Relaxed structures: ScW

Films of ScW with (001) faces were cut to different thicknesses. Each has the bulk's composition, and bare surfaces. The in-plane lattice was held at the bulk's, and all atoms relaxed.

ScW (P4/nmm), relaxed in r2SCAN+SOC:
{"group": "P4/nmm", "origin": 2, "cell": {"a": 3.231, "c": 7.575}, "sites": [["Sc", "2c", 0.25, 0.25, 0.8266], ["W", "2c", 0.25, 0.25, 0.4081]]}

The (001) surface of ScW (P4/nmm), 7.5 Å film, relaxed in r2SCAN:
4
Lattice="3.2329 0 0 0 3.2329 0 0 0 17.9111" pbc="T T F"
Sc 1.616 0 6.524
W 0 1.616 8.252
W 1.616 0 9.659
Sc 0 1.616 11.387

The (001) surface of ScW (P4/nmm), 7.5 Å film, relaxed in PBEsol:
4
Lattice="3.2011 0 0 0 3.2011 0 0 0 17.9111" pbc="T T F"
Sc 1.601 0 6.534
W 0 1.601 8.245
W 1.601 0 9.666
Sc 0 1.601 11.377

The (001) surface of ScW (P4/nmm), 7.5 Å film, relaxed in r2SCAN+SOC:
4
Lattice="3.2314 0 0 0 3.2314 0 0 0 17.9111" pbc="T T F"
Sc 1.616 0 6.521
W 0 1.616 8.25
W 1.616 0 9.661
Sc 0 1.616 11.39

The (001) surface of ScW (P4/nmm), 15.0 Å film, relaxed in r2SCAN:
8
Lattice="3.2329 0 0 0 3.2329 0 0 0 25.3994" pbc="T T F"
Sc 1.616 0 6.487
W 0 1.616 8.216
W 1.616 0 9.611
Sc 0 1.616 11.388
Sc 1.616 0 14.011
W 0 1.616 15.789
W 1.616 0 17.183
Sc 0 1.616 18.912

The (001) surface of ScW (P4/nmm), 15.0 Å film, relaxed in PBEsol:
8
Lattice="3.2011 0 0 0 3.2011 0 0 0 25.3994" pbc="T T F"
Sc 1.601 0 6.539
W 0 1.601 8.252
W 1.601 0 9.659
Sc 0 1.601 11.415
Sc 1.601 0 13.984
W 0 1.601 15.74
W 1.601 0 17.147
Sc 0 1.601 18.86

The (001) surface of ScW (P4/nmm), 15.0 Å film, relaxed in r2SCAN+SOC:
8
Lattice="3.2314 0 0 0 3.2314 0 0 0 25.3994" pbc="T T F"
Sc 1.616 0 6.48
W 0 1.616 8.21
W 1.616 0 9.61
Sc 0 1.616 11.39
Sc 1.616 0 14.009
W 0 1.616 15.789
W 1.616 0 17.19
Sc 0 1.616 18.919

The (001) surface of ScW (P4/nmm), 22.5 Å film, relaxed in r2SCAN:
12
Lattice="3.2329 0 0 0 3.2329 0 0 0 32.8876" pbc="T T F"
Sc 1.616 0 6.449
W 0 1.616 8.177
W 1.616 0 9.573
Sc 0 1.616 11.347
Sc 1.616 0 13.972
W 0 1.616 15.752
W 1.616 0 17.135
Sc 0 1.616 18.916
Sc 1.616 0 21.54
W 0 1.616 23.315
W 1.616 0 24.711
Sc 0 1.616 26.438

The (001) surface of ScW (P4/nmm), 22.5 Å film, relaxed in PBEsol:
12
Lattice="3.2011 0 0 0 3.2011 0 0 0 32.8876" pbc="T T F"
Sc 1.601 0 6.542
W 0 1.601 8.253
W 1.601 0 9.661
Sc 0 1.601 11.416
Sc 1.601 0 13.986
W 0 1.601 15.746
W 1.601 0 17.142
Sc 0 1.601 18.902
Sc 1.601 0 21.472
W 0 1.601 23.226
W 1.601 0 24.635
Sc 0 1.601 26.346

The (001) surface of ScW (P4/nmm), 22.5 Å film, relaxed in r2SCAN+SOC:
12
Lattice="3.2314 0 0 0 3.2314 0 0 0 32.8876" pbc="T T F"
Sc 1.616 0 6.439
W 0 1.616 8.168
W 1.616 0 9.569
Sc 0 1.616 11.347
Sc 1.616 0 13.967
W 0 1.616 15.749
W 1.616 0 17.138
Sc 0 1.616 18.92
Sc 1.616 0 21.541
W 0 1.616 23.318
W 1.616 0 24.72
Sc 0 1.616 26.448
